Relaxed structures: GaTe

In GaTe, one Te atom in 16 was replaced by Fe, Ag or Cd. All runs used one cell of 32 atoms, in which the atoms and the lattice relaxed.

GaTe (P63/mmc), relaxed in vdW-DF3-opt1 (Quantum ESPRESSO):
{"group": "P6_3/mmc", "cell": {"a": 4.077, "c": 16.765}, "sites": [["Ga", "4f", "1/3", "2/3", 0.1775], ["Te", "4f", "1/3", "2/3", 0.6018]]}

Fe substituting for Te in GaTe (P63/mmc), 1 in 16, spin-polarized, relaxed in r2SCAN+D3(BJ) (our DFT code):
{"group": "P3m1", "cell": {"a": 8.095, "c": 16.571}, "sites": [["Fe", "1a", 0, 0, 0.5806], ["Ga", "1a", 0, 0, 0.179], ["Ga", "1a", 0, 0, 0.3245], ["Ga", "1c", "2/3", "1/3", 0.6721], ["Ga", "1c", "2/3", "1/3", 0.8177], ["Ga", "3d", 0.0022, 0.5011, 0.184], ["Ga", "3d", 0.1503, 0.3006, 0.6688], ["Ga", "3d", 0.1619, 0.3239, 0.8162], ["Ga", "3d", 0.5, 0.0001, 0.3308], ["Te", "1a", 0, 0, 0.9002], ["Te", "1c", "2/3", "1/3", 0.1092], ["Te", "1c", "2/3", "1/3", 0.4053], ["Te", "3d", 0.0022, 0.5011, 0.891], ["Te", "3d", 0.0028, 0.5014, 0.6004], ["Te", "3d", 0.1632, 0.3264, 0.4066], ["Te", "3d", 0.168, 0.3361, 0.1059]]}

Fe substituting for Te in GaTe (P63/mmc), 1 in 16, spin-polarized, relaxed in rVV10 (our DFT code):
{"group": "P3m1", "cell": {"a": 8.273, "c": 16.487}, "sites": [["Fe", "1a", 0, 0, 0.5756], ["Ga", "1a", 0, 0, 0.1757], ["Ga", "1a", 0, 0, 0.3251], ["Ga", "1c", "2/3", "1/3", 0.6707], ["Ga", "1c", "2/3", "1/3", 0.8199], ["Ga", "3d", 0.0004, 0.5002, 0.3333], ["Ga", "3d", 0.003, 0.5015, 0.1823], ["Ga", "3d", 0.1438, 0.2876, 0.6654], ["Ga", "3d", 0.161, 0.322, 0.8172], ["Te", "1a", 0, 0, 0.9054], ["Te", "1c", "2/3", "1/3", 0.1058], ["Te", "1c", "2/3", "1/3", 0.4091], ["Te", "3d", 0.0033, 0.5017, 0.5992], ["Te", "3d", 0.0034, 0.5017, 0.8939], ["Te", "3d", 0.1619, 0.3238, 0.4115], ["Te", "3d", 0.1685, 0.337, 0.1014]]}

Ag substituting for Te in GaTe (P63/mmc), 1 in 16, relaxed in r2SCAN+D3(BJ) (our DFT code):
{"group": "P3m1", "cell": {"a": 8.102, "c": 16.773}, "sites": [["Ag", "1a", 0, 0, 0.5972], ["Ga", "1a", 0, 0, 0.1792], ["Ga", "1a", 0, 0, 0.3233], ["Ga", "1c", "2/3", "1/3", 0.6741], ["Ga", "1c", "2/3", "1/3", 0.8186], ["Ga", "3d", 0.0008, 0.5004, 0.3266], ["Ga", "3d", 0.0014, 0.5007, 0.1818], ["Ga", "3d", 0.1609, 0.3218, 0.6732], ["Ga", "3d", 0.1654, 0.3307, 0.8186], ["Te", "1a", 0, 0, 0.8964], ["Te", "1c", "2/3", "1/3", 0.1075], ["Te", "1c", "2/3", "1/3", 0.4004], ["Te", "3d", 0.0013, 0.5007, 0.6001], ["Te", "3d", 0.1648, 0.3295, 0.4017], ["Te", "3d", 0.1674, 0.3347, 0.1055], ["Te", "3d", 0.5001, 0.0002, 0.8936]]}

Ag substituting for Te in GaTe (P63/mmc), 1 in 16, relaxed in rVV10 (our DFT code):
{"group": "P3m1", "cell": {"a": 8.293, "c": 16.719}, "sites": [["Ag", "1a", 0, 0, 0.5914], ["Ga", "1a", 0, 0, 0.1764], ["Ga", "1a", 0, 0, 0.3242], ["Ga", "1c", "2/3", "1/3", 0.6729], ["Ga", "1c", "2/3", "1/3", 0.821], ["Ga", "3d", 0.0011, 0.5006, 0.3281], ["Ga", "3d", 0.0014, 0.5007, 0.1797], ["Ga", "3d", 0.1594, 0.3188, 0.6715], ["Ga", "3d", 0.1646, 0.3291, 0.8209], ["Te", "1a", 0, 0, 0.9018], ["Te", "1c", "2/3", "1/3", 0.1036], ["Te", "1c", "2/3", "1/3", 0.4032], ["Te", "3d", 0.0018, 0.5009, 0.5977], ["Te", "3d", 0.1643, 0.3286, 0.4052], ["Te", "3d", 0.1676, 0.3352, 0.1014], ["Te", "3d", 0.5001, 0.0002, 0.8974]]}

Cd substituting for Te in GaTe (P63/mmc), 1 in 16, relaxed in r2SCAN+D3(BJ) (our DFT code):
{"group": "P3m1", "cell": {"a": 8.153, "c": 16.802}, "sites": [["Cd", "1a", 0, 0, 0.611], ["Ga", "1a", 0, 0, 0.1783], ["Ga", "1a", 0, 0, 0.3223], ["Ga", "1c", "2/3", "1/3", 0.6754], ["Ga", "1c", "2/3", "1/3", 0.8202], ["Ga", "3d", 0.0008, 0.5004, 0.325], ["Ga", "3d", 0.0014, 0.5007, 0.1804], ["Ga", "3d", 0.1689, 0.3379, 0.8195], ["Ga", "3d", 0.1717, 0.3433, 0.6744], ["Te", "1a", 0, 0, 0.8914], ["Te", "1c", "2/3", "1/3", 0.107], ["Te", "1c", "2/3", "1/3", 0.3982], ["Te", "3d", 0.165, 0.33, 0.3995], ["Te", "3d", 0.1671, 0.3343, 0.1051], ["Te", "3d", 0.5005, 0.001, 0.599], ["Te", "3d", 0.5011, 0.0022, 0.8958]]}

Cd substituting for Te in GaTe (P63/mmc), 1 in 16, relaxed in rVV10 (our DFT code):
{"group": "P3m1", "cell": {"a": 8.33, "c": 16.708}, "sites": [["Cd", "1a", 0, 0, 0.5864], ["Ga", "1a", 0, 0, 0.1754], ["Ga", "1a", 0, 0, 0.3234], ["Ga", "1c", "2/3", "1/3", 0.6744], ["Ga", "1c", "2/3", "1/3", 0.8229], ["Ga", "3d", 0.0005, 0.5002, 0.3278], ["Ga", "3d", 0.0016, 0.5008, 0.1788], ["Ga", "3d", 0.1656, 0.3312, 0.6723], ["Ga", "3d", 0.1658, 0.3315, 0.8225], ["Te", "1a", 0, 0, 0.901], ["Te", "1c", "2/3", "1/3", 0.1033], ["Te", "1c", "2/3", "1/3", 0.4029], ["Te", "3d", 0.164, 0.328, 0.4046], ["Te", "3d", 0.1675, 0.335, 0.1009], ["Te", "3d", 0.5003, 0.0006, 0.5971], ["Te", "3d", 0.5008, 0.0016, 0.8995]]}

Cd substituting for Te in GaTe (P63/mmc), 1 in 16, relaxed in vdW-DF3-opt1 (Quantum ESPRESSO):
{"group": "P3m1", "cell": {"a": 8.156, "c": 16.487}, "sites": [["Cd", "1a", 0, 0, 0.5874], ["Ga", "1a", 0, 0, 0.1764], ["Ga", "1a", 0, 0, 0.3232], ["Ga", "1c", "2/3", "1/3", 0.6738], ["Ga", "1c", "2/3", "1/3", 0.8212], ["Ga", "3d", 0.0006, 0.5003, 0.3283], ["Ga", "3d", 0.0017, 0.5008, 0.1803], ["Ga", "3d", 0.1652, 0.3305, 0.672], ["Ga", "3d", 0.1659, 0.3317, 0.821], ["Te", "1a", 0, 0, 0.8998], ["Te", "1c", "2/3", "1/3", 0.1044], ["Te", "1c", "2/3", "1/3", 0.4038], ["Te", "3d", 0.1636, 0.3271, 0.4052], ["Te", "3d", 0.1675, 0.3351, 0.1018], ["Te", "3d", 0.5001, 0.0002, 0.5966], ["Te", "3d", 0.5009, 0.0019, 0.8982]]}
